Relaxed structures: Fe4GeSi3

Biaxial strain was applied to Fe4GeSi3 in the (0001) plane. Positive strain is tensile. Indices refer to the conventional cell of the ordered crystal (R3). On the cubic axes of the simpler crystal in which Si and Ge aren't told apart, (0001) is of the type {111}. The atoms and the rest of the lattice relaxed, so that the only stress is the imposed one.

Fe4GeSi3 (R3), relaxed in PBEsol (GPAW):
{"group": "R3", "cell": {"a": 6.299, "c": 7.781}, "sites": [["Fe", "3a", 0, 0, 0.3604], ["Fe", "9b", 0.0897, 0.6796, 0.547], ["Ge", "3a", 0, 0, 0.6582], ["Si", "9b", 0.0466, 0.2701, 0.1134]]}

Fe4GeSi3 (R3), -2% biaxial strain in the (0001) plane, relaxed in PBEsol (GPAW):
{"group": "R3", "cell": {"a": 6.173, "c": 7.886}, "sites": [["Fe", "3a", 0, 0, 0.3604], ["Fe", "9b", 0.0921, 0.6817, 0.5477], ["Ge", "3a", 0, 0, 0.657], ["Si", "9b", 0.0462, 0.2691, 0.1131]]}

Fe4GeSi3 (R3), -1% biaxial strain in the (0001) plane, relaxed in PBEsol (GPAW):
{"group": "R3", "cell": {"a": 6.236, "c": 7.832}, "sites": [["Fe", "3a", 0, 0, 0.3604], ["Fe", "9b", 0.0909, 0.6807, 0.5474], ["Ge", "3a", 0, 0, 0.6576], ["Si", "9b", 0.0464, 0.2696, 0.1133]]}

Fe4GeSi3 (R3), +1% biaxial strain in the (0001) plane, relaxed in PBEsol (GPAW):
{"group": "R3", "cell": {"a": 6.362, "c": 7.734}, "sites": [["Fe", "3a", 0, 0, 0.6398], ["Fe", "9b", 0.012, 0.7552, 0.1199], ["Ge", "3a", 0, 0, 0.3412], ["Si", "9b", 0.1097, 0.3961, 0.553]]}

Fe4GeSi3 (R3), +2% biaxial strain in the (0001) plane, relaxed in PBEsol (GPAW):
{"group": "R3", "cell": {"a": 6.425, "c": 7.689}, "sites": [["Fe", "3a", 0, 0, 0.64], ["Fe", "9b", 0.0109, 0.754, 0.1203], ["Ge", "3a", 0, 0, 0.3406], ["Si", "9b", 0.1095, 0.3958, 0.5529]]}

Fe4GeSi3 (R3), +2% biaxial strain in the (0001) plane, other dimensions held, relaxed in PBEsol (GPAW):
{"group": "R3", "cell": {"a": 6.425, "c": 7.781}, "sites": [["Fe", "3a", 0, 0, 0.6388], ["Fe", "9b", 0.01, 0.754, 0.1204], ["Ge", "3a", 0, 0, 0.3406], ["Si", "9b", 0.1101, 0.3958, 0.5531]]}
